Magnetic moments of AgFeZrF7 (Cmcm)

The starting structure is that of TlMnZrF7 (Cmcm), with Mn replaced by Fe, and Tl replaced by Ag.

VASP relaxed the atoms and the lattice in PBE+U, with PBE PAW potentials (F, Fe_pv, Zr_sv, Ag), a 520 eV cutoff, Gaussian smearing of 0.05 eV, U = 5.3 eV on Fe d and 4×4×3 k-points along the computed cell's own vectors. r2SCAN was run once at that geometry, with no U, from the same starting spins. The spins are collinear and spin–orbit coupling is left out, so no moment has an orbital part. An atom's moment is the part within a sphere round it, so the atoms' moments needn't add up to the cell's. In a test, such moments on V to Ni lay typically 0.2 to 0.4 μB from measured ordered moments. In a test, a search of spin orders like the one below ended with antiparallel spins for three in four known antiferromagnets, and with parallel ones for seven in eight ferromagnets.

Computing times, on virtual CPUs of a shared server
Method | k-points | Work | Runs | Total CPU time
PBE+U (VASP) | 4×4×3 | 1 cell of 20 atoms, relaxed | 4 | 96 min
r2SCAN (VASP) | 4×4×3 | 1 cell of 20 atoms, fixed geometry | 1 | 55 min
A total includes any relaxation, mostly from another method's geometry, and further runs for band edges, spin states, other properties or references, whose cells and meshes can differ.

A machine-learned potential finds that the relaxed structure, once disturbed, distorts and gains about 15 meV per atom or more. The PBE+U formation energy is against the pure elements, each relaxed by the same method but with no U on Fe. It includes the fitted corrections of Wang et al. (2021) that the Materials Project uses: −0.462 eV for each F and −2.256 eV for each Fe. In a test on known compounds, such values lay typically 0.05 eV per atom from measured enthalpies, and over 0.18 in one case of ten. It doesn't show whether the crystal is stable against other compounds.

The crystal is orthorhombic (Cmcm). Its 20-atom cell in POSCAR format:
AgFeZrF7
1.0
3.3765 -5.2687 0
3.3765 5.2687 0
0 0 8.1863
F Fe Zr Ag
14 2 2 2
Direct
0.4466 0.1624 0.75
0.795 0.205 0.4965
0.46 0.1799 0.25
0.8201 0.54 0.25
0.54 0.8201 0.75
0.205 0.795 0.5035
0.205 0.795 0.9965
0.0024 0.9976 0.75
0.1624 0.4466 0.25
0.795 0.205 0.0035
0.9976 0.0024 0.25
0.1799 0.46 0.75
0.8376 0.5534 0.75
0.5534 0.8376 0.25
0.8071 0.1929 0.75
0.1929 0.8071 0.25
0.1966 0.8034 0.75
0.8034 0.1966 0.25
0.5 0.5 0.5
0.5 0.5 0

Spin moments in μB, in the same order of atoms:
PBE+U: 0.02 0.01 0.01 0.01 0.01 0.01 0.01 0.02 0.02 0.01 0.02 0.01 0.02 0.02 3.80 3.80 0.02 0.02 0.00 0.00
r2SCAN: 0.03 0.02 0.02 0.02 0.02 0.02 0.02 0.03 0.03 0.02 0.03 0.02 0.03 0.03 3.72 3.72 0.01 0.01 0.00 0.00

Net spin moment of the 20-atom cell: PBE+U gives 8.00 μB, r2SCAN gives 8.00 μB
Formation energy: PBE+U gives −3.059 eV/atom
Volume: PBE+U gives 14.56 Å³ per atom

In PBE+U the state given has parallel spins, and a gap at the computed k-points. Its spins started with sizes of 5 μB on Fe. The crystal was first relaxed from a start with parallel spins, and one other pattern of signs was then tried at that geometry. The first state is the one given. The other had antiparallel spins that cancel, and lay within 1 meV per atom of Fe of it, above or below. So small a difference leaves the true order open. The relaxation kept the symmetry of the atoms and their starting spins. Any distortions of under 0.02 Å were then averaged out.